Relaxed structures: YMn2GeSi

In YMn2GeSi, every Ge atom was replaced by Sn or Pb. Each began in the structure of YMn2GeSi, and the atoms and the lattice relaxed within its symmetry.

YMn2GeSi (I4mm), spin-polarized, relaxed in PBEsol (VASP):
{"group": "I4mm", "cell": {"a": 3.865, "c": 10.437}, "sites": [["Ge", "2a", 0, 0, 0.62], ["Mn", "4b", 0, 0.5, 0.2561], ["Si", "2a", 0, 0, 0.3798], ["Y", "2a", 0, 0, 0.9997]]}

YMn2GeSi (I4mm), spin-polarized, relaxed in LDA (GPAW):
{"group": "I4mm", "cell": {"a": 3.831, "c": 10.311}, "sites": [["Ge", "2a", 0, 0, 0.621], ["Mn", "4b", 0, 0.5, 0.2561], ["Si", "2a", 0, 0, 0.3787], ["Y", "2a", 0, 0, 0.9998]]}

YMn2GeSi (I4mm), spin-polarized, relaxed in r2SCAN (VASP) (doubtful):
{"group": "I4mm", "cell": {"a": 3.902, "c": 10.744}, "sites": [["Ge", "2a", 0, 0, 0.617], ["Mn", "4b", 0, 0.5, 0.2559], ["Si", "2a", 0, 0, 0.383], ["Y", "2a", 0, 0, 0.9999]]}

YMn2PbSi (I4mm), spin-polarized, not the ground state, relaxed in LDA (GPAW):
{"group": "I4mm", "cell": {"a": 3.896, "c": 11.41}, "sites": [["Mn", "4b", 0, 0.5, 0.27], ["Pb", "2a", 0, 0, 0.6175], ["Si", "2a", 0, 0, 0.3757], ["Y", "2a", 0, 0, 0.9786]]}

YMn2PbSi (I4mm), held on the lattice of YMn2GeSi, spin-polarized, relaxed in PBEsol (VASP):
{"group": "I4mm", "cell": {"a": 3.865, "c": 10.437}, "sites": [["Mn", "4b", 0, 0.5, 0.268], ["Pb", "2a", 0, 0, 0.6149], ["Si", "2a", 0, 0, 0.3746], ["Y", "2a", 0, 0, 0.9862]]}

YMn2PbSi (I4mm), held on the lattice of YMn2GeSi, spin-polarized, relaxed in r2SCAN (VASP):
{"group": "I4mm", "cell": {"a": 3.903, "c": 10.743}, "sites": [["Mn", "4b", 0, 0.5, 0.2673], ["Pb", "2a", 0, 0, 0.6156], ["Si", "2a", 0, 0, 0.3762], ["Y", "2a", 0, 0, 0.9855]]}
